Relaxed structures: Be3P2

In Be3P2, one Be atom in 24 was replaced by Mg, Al or Cu. All runs used one cell of 40 atoms, in which the atoms and the lattice relaxed.

Be3P2 (Ia-3), relaxed in r2SCAN+D3(BJ)-ATM:
{"group": "Ia-3", "cell": {"a": 10.148}, "sites": [["Be", "48e", 0.1196, 0.1294, 0.624], ["P", "8a", 0, 0, 0], ["P", "24d", 0, 0.25, 0.2559]]}

Mg substituting for Be in Be3P2 (Ia-3), 1 in 24, relaxed in r2SCAN:
40
Lattice="-5.1362 5.0933 5.1763 5.0864 -5.1435 5.1763 5.1369 5.1442 -5.2263" pbc="T T T"
P 2.646 5.121 -2.645
Be 3.992 3.819 -1.4
Be 1.361 1.27 -1.282
Be 6.35 1.345 -1.304
Be 3.702 6.322 -1.165
P 2.728 2.588 -0.215
P 0.02 0.047 0.011
P 5.135 0.014 0.003
P 7.691 2.518 -0.04
P 5.109 5.1 -0.01
Be 3.785 1.282 1.206
Mg 1.008 3.588 1.195
Be 1.335 6.4 1.206
Be 1.252 -1.23 1.334
Be 6.394 1.247 1.313
Be -1.224 1.34 1.301
Be 3.84 3.882 1.3
Be -1.255 6.319 1.3
P 2.597 0.002 2.549
P 5.104 2.572 2.475
P 0.019 7.654 2.455
P 2.473 5.102 2.578
P 5.074 -2.595 2.651
P -0.138 2.423 2.895
Be 6.383 -1.238 3.724
Be 3.831 1.378 3.811
Be 6.309 3.795 3.847
Be 3.803 6.303 3.784
Be 3.765 -1.256 3.916
Be 1.269 1.146 3.909
Be -1.33 3.913 3.904
Be 1.297 3.829 3.966
P 5.117 0.151 4.963
P 2.531 2.479 5.175
P -2.599 2.637 5.202
Be 1.281 -1.322 6.421
Be 3.796 3.823 6.374
Be 1.192 1.304 6.454
Be -1.231 3.771 6.463
P 2.464 -0.059 7.726

Mg substituting for Be in Be3P2 (Ia-3), 1 in 24, relaxed in PBEsol:
40
Lattice="-5.1126 5.0547 5.1531 5.0482 -5.1129 5.1468 5.1089 5.1092 -5.2112" pbc="T T T"
P 2.609 5.08 -2.651
Be 3.962 3.815 -1.415
Be 6.334 1.322 -1.307
Be 3.658 6.256 -1.157
P 2.724 2.555 -0.239
P 5.11 0.022 0.003
P 0.029 0.061 0.016
P 5.073 5.064 -0.015
Be 3.76 1.275 1.205
Mg 0.965 3.524 1.161
Be 6.353 3.782 1.188
Be 1.318 6.352 1.206
Be 1.232 -1.244 1.32
Be -1.224 1.329 1.296
Be 6.359 1.264 1.289
Be 3.808 3.838 1.279
Be -1.242 6.271 1.27
P 2.554 0 2.526
P 5.065 2.549 2.481
P 2.456 5.044 2.549
P 0.011 7.586 2.461
P 5.025 -2.595 2.617
P -0.157 2.391 2.9
Be 6.337 -1.254 3.7
Be 3.775 1.361 3.78
Be 6.277 3.781 3.815
Be 3.757 6.253 3.764
Be 3.754 -1.241 3.878
Be 1.265 1.139 3.907
Be 1.265 3.794 3.927
Be -1.331 3.889 3.902
Be -3.764 6.315 3.856
P 5.108 0.169 4.903
P 2.511 2.482 5.15
P 2.543 -2.582 5.158
P -2.589 2.607 5.179
Be 3.785 3.792 6.345
Be 1.191 1.291 6.422
Be -1.234 3.755 6.43
P 2.458 -0.069 7.673

Mg substituting for Be in Be3P2 (Ia-3), 1 in 24, relaxed in r2SCAN+D3(BJ)-ATM:
40
Lattice="-5.1238 5.0684 5.1602 5.0642 -5.1187 5.1509 5.1205 5.1154 -5.2105" pbc="T T T"
P 2.63 5.091 -2.639
Be 3.973 3.798 -1.399
Be 1.355 1.261 -1.284
Be 6.332 1.333 -1.305
Be 3.686 6.286 -1.164
P 2.715 2.569 -0.217
P 0.022 0.048 0.011
P 5.117 0.013 0
P 7.663 2.511 -0.047
P 5.088 5.071 -0.015
Be 3.769 1.274 1.201
Mg 0.999 3.564 1.186
Be 1.326 6.367 1.204
Be 1.246 -1.23 1.325
Be 6.37 1.245 1.302
Be -1.222 1.333 1.295
Be 3.822 3.858 1.291
Be -1.252 6.286 1.293
P 2.577 0.002 2.536
P 5.081 2.556 2.468
P 0.015 7.614 2.452
P 5.052 -2.586 2.628
P 2.463 5.07 2.563
P -0.141 2.41 2.881
Be 6.354 -1.238 3.704
Be 3.807 1.371 3.792
Be 6.285 3.775 3.826
Be 3.781 6.272 3.767
Be 3.75 -1.251 3.892
Be 1.261 1.141 3.895
Be 1.285 3.809 3.945
Be -1.329 3.891 3.891
P 5.097 0.15 4.936
P 2.516 2.472 5.153
P -2.594 2.619 5.183
Be 3.778 3.803 6.348
Be 1.267 -1.317 6.397
Be 1.185 1.298 6.427
Be -1.237 3.755 6.438
P 2.455 -0.061 7.691

Al substituting for Be in Be3P2 (Ia-3), 1 in 24, relaxed in r2SCAN:
40
Lattice="-5.1391 5.0955 5.1289 5.1269 -5.132 5.1531 5.1327 5.1256 -5.1653" pbc="T T T"
P 2.636 5.107 -2.607
Be 6.339 1.347 -1.27
Be 3.946 3.805 -1.326
Be 3.712 6.307 -1.163
P 2.652 2.565 -0.106
P 0.01 0.015 0.007
P 5.14 0.009 0.003
P 7.698 2.496 -0.023
P 5.128 5.1 -0.016
Be 3.819 1.25 1.244
Al 1.141 3.708 1.243
Be 1.35 6.417 1.219
Be 1.252 -1.224 1.334
Be 6.409 1.228 1.328
Be -1.251 1.313 1.256
Be 3.924 3.876 1.32
Be -1.286 6.334 1.316
P 5.14 2.543 2.502
P -0.002 7.651 2.467
P 5.119 -2.579 2.633
P 2.617 -0.013 2.553
P 2.516 5.103 2.569
P -0.077 2.478 2.754
Be 6.393 -1.22 3.707
Be 1.279 1.175 3.842
Be 3.835 1.347 3.808
Be -1.303 3.916 3.829
Be 3.873 6.33 3.812
Be 3.774 -1.279 3.884
Be 6.354 3.772 3.857
Be -3.81 6.339 3.86
Be 1.338 3.845 3.972
P 5.141 0.069 5.035
P 2.556 2.473 5.14
P -2.572 2.628 5.145
Be 3.812 3.822 6.345
Be 1.317 -1.303 6.371
Be 1.218 1.309 6.404
Be -1.22 3.767 6.404
P 2.491 -0.044 7.683

Al substituting for Be in Be3P2 (Ia-3), 1 in 24, relaxed in PBEsol:
40
Lattice="-5.0795 5.0549 5.1166 5.0643 -5.0803 5.1268 5.0999 5.1007 -5.142" pbc="T T T"
P 2.604 5.072 -2.606
Be 6.315 1.345 -1.258
Be 3.908 3.81 -1.323
Be 3.677 6.257 -1.158
P 2.64 2.539 -0.119
P 0.015 0.02 0.008
P 5.094 0.032 0.004
P 7.641 2.529 -0.015
P 5.094 5.081 -0.01
Al 1.119 3.673 1.238
Be 1.347 6.382 1.231
Be 1.236 -1.232 1.323
Be -1.235 1.299 1.261
Be 3.79 1.259 1.256
Be 6.357 1.262 1.308
Be 3.885 3.858 1.307
Be -1.247 6.298 1.309
P 2.572 -0.007 2.54
P 5.094 2.544 2.512
P 0.018 7.599 2.491
P 5.051 -2.556 2.599
P 2.519 5.075 2.565
P -0.084 2.451 2.764
Be 6.34 -1.228 3.694
Be 3.784 1.344 3.786
Be 6.311 3.786 3.835
Be -1.284 3.895 3.842
Be -3.77 6.297 3.835
Be 3.837 6.313 3.812
Be 3.761 -1.251 3.865
Be 1.284 1.178 3.851
Be 1.319 3.827 3.942
P 5.12 0.117 4.986
P 2.539 2.488 5.126
P -2.543 2.601 5.128
Be 3.806 3.807 6.332
Be 1.282 -1.288 6.364
Be 1.221 1.302 6.379
Be -1.208 3.762 6.379
P 2.484 -0.031 7.647

Al substituting for Be in Be3P2 (Ia-3), 1 in 24, relaxed in r2SCAN+D3(BJ)-ATM:
40
Lattice="-5.1009 5.0706 5.1161 5.0846 -5.0996 5.1287 5.1102 5.1088 -5.1451" pbc="T T T"
P 2.62 5.087 -2.598
Be 6.309 1.351 -1.26
Be 3.923 3.798 -1.319
Be 3.694 6.282 -1.16
P 2.638 2.553 -0.107
P 0.009 0.014 0.005
P 5.107 0.018 0.001
P 7.656 2.506 -0.02
P 5.103 5.087 -0.014
Be 3.796 1.251 1.243
Al 1.138 3.694 1.244
Be 1.347 6.394 1.218
Be 1.244 -1.222 1.328
Be 6.37 1.239 1.317
Be -1.238 1.304 1.257
Be 3.899 3.871 1.314
Be -1.266 6.311 1.318
P 2.594 -0.008 2.543
P 5.108 2.543 2.496
P 0.01 7.621 2.472
P 5.079 -2.561 2.611
P 2.512 5.09 2.563
P -0.075 2.466 2.746
Be 6.354 -1.216 3.691
Be 1.275 1.173 3.834
Be 3.811 1.349 3.792
Be 6.317 3.773 3.839
Be -1.29 3.899 3.823
Be -3.782 6.311 3.847
Be 3.852 6.319 3.801
Be 3.754 -1.267 3.868
Be 1.333 3.837 3.954
P 5.112 0.084 5.01
P 2.543 2.475 5.122
P -2.555 2.613 5.127
Be 3.795 3.815 6.325
Be 1.303 -1.29 6.352
Be 1.214 1.307 6.379
Be -1.213 3.757 6.38
P 2.479 -0.034 7.654

Cu substituting for Be in Be3P2 (Ia-3), 1 in 24, relaxed in r2SCAN:
40
Lattice="-5.1058 5.1096 5.1147 5.0985 -5.1002 5.0981 5.0971 5.0915 -5.1053" pbc="T T T"
P 2.595 5.086 -2.534
Be 6.326 1.309 -1.262
Be 3.915 3.759 -1.294
Be 1.257 3.863 -1.258
Be 1.321 1.253 -1.233
Be 3.774 6.366 -1.216
P 2.648 2.529 -0.096
P 0.004 0 0.017
P 7.635 2.494 0.013
P 5.072 5.091 0.021
Be 3.785 1.252 1.222
Cu 1.297 3.796 1.215
Be 1.317 6.338 1.242
Be 1.268 -1.221 1.317
Be 6.355 1.207 1.323
Be -1.221 1.336 1.283
Be 3.775 3.858 1.324
Be -1.274 6.324 1.318
P 2.592 0.001 2.548
P 5.085 2.556 2.485
P 0.003 7.646 2.484
P 5.111 -2.532 2.623
P -0.027 2.531 2.632
P 2.539 5.161 2.61
Be 1.233 1.215 3.798
Be 3.85 1.353 3.827
Be 6.301 3.776 3.843
Be -1.274 3.865 3.796
Be 1.318 3.855 3.842
Be 3.772 -1.248 3.887
P 5.05 0.068 5.054
P 2.513 2.508 5.104
P -2.568 2.61 5.119
P -0.001 5.082 5.116
Be 1.307 -1.259 6.326
Be 3.757 3.833 6.333
Be 1.199 1.327 6.376
Be -1.238 3.783 6.385
P 2.481 -0.009 7.648
Be -1.252 1.262 8.917

Cu substituting for Be in Be3P2 (Ia-3), 1 in 24, relaxed in PBEsol:
40
Lattice="-5.0706 5.0752 5.0786 5.065 -5.0653 5.0631 5.065 5.0597 -5.0687" pbc="T T T"
P 2.56 5.053 -2.515
Be 6.295 1.292 -1.251
Be 3.88 3.75 -1.286
Be 1.3 1.243 -1.235
Be 1.253 3.829 -1.237
Be 3.76 6.328 -1.219
P 2.637 2.491 -0.099
P 0.004 -0.001 0.019
P 7.584 2.498 0.015
P 5.036 5.063 0.025
Be 3.773 1.243 1.229
Cu 1.306 3.778 1.207
Be 1.303 6.296 1.246
Be 1.262 -1.226 1.299
Be 6.314 1.212 1.303
Be -1.23 1.313 1.276
Be 3.751 3.822 1.307
Be -1.269 6.298 1.297
P 2.557 0.001 2.533
P 5.053 2.54 2.488
P 0.005 7.594 2.485
P 5.082 -2.51 2.589
P -0.023 2.516 2.59
P 2.551 5.132 2.593
Be 1.225 1.219 3.782
Be 3.809 1.338 3.799
Be -1.265 3.827 3.778
Be 1.303 3.833 3.796
Be 6.274 3.765 3.817
Be 3.758 -1.241 3.851
P 5.021 0.071 5.02
P 2.494 2.514 5.068
P -2.551 2.573 5.082
P 0.002 5.045 5.08
Be 1.287 -1.25 6.294
Be 1.205 1.31 6.334
Be -1.24 3.767 6.342
Be 3.744 3.807 6.301
P 2.485 -0.009 7.594
Be -1.238 1.271 8.87

Cu substituting for Be in Be3P2 (Ia-3), 1 in 24, relaxed in r2SCAN+D3(BJ)-ATM:
40
Lattice="-5.0821 5.0852 5.0903 5.076 -5.0762 5.0752 5.0725 5.0667 -5.0813" pbc="T T T"
P 2.577 5.061 -2.522
Be 6.298 1.301 -1.256
Be 3.893 3.744 -1.288
Be 1.251 3.842 -1.25
Be 1.311 1.246 -1.231
Be 3.756 6.335 -1.211
P 2.636 2.51 -0.096
P 0.005 0 0.017
P 7.599 2.487 0.013
P 5.048 5.066 0.022
Be 3.77 1.245 1.219
Cu 1.293 3.778 1.211
Be 1.309 6.307 1.241
Be 1.263 -1.217 1.309
Be 6.326 1.203 1.316
Be -1.22 1.327 1.276
Be 3.758 3.836 1.317
Be -1.27 6.298 1.308
P 2.575 0.001 2.537
P 5.062 2.542 2.48
P 0.002 7.609 2.478
P 5.088 -2.52 2.606
P -0.028 2.518 2.614
P 2.536 5.137 2.598
Be 1.228 1.212 3.781
Be 3.829 1.345 3.81
Be -1.268 3.844 3.779
Be 1.311 3.837 3.821
Be 6.275 3.759 3.826
Be 3.757 -1.243 3.866
P 5.028 0.067 5.031
P 2.501 2.502 5.08
P -2.557 2.592 5.095
P -0.001 5.057 5.091
Be 1.3 -1.253 6.299
Be 1.197 1.318 6.347
Be 3.742 3.813 6.307
Be -1.234 3.766 6.356
P 2.477 -0.01 7.612
Be -1.244 1.259 8.881
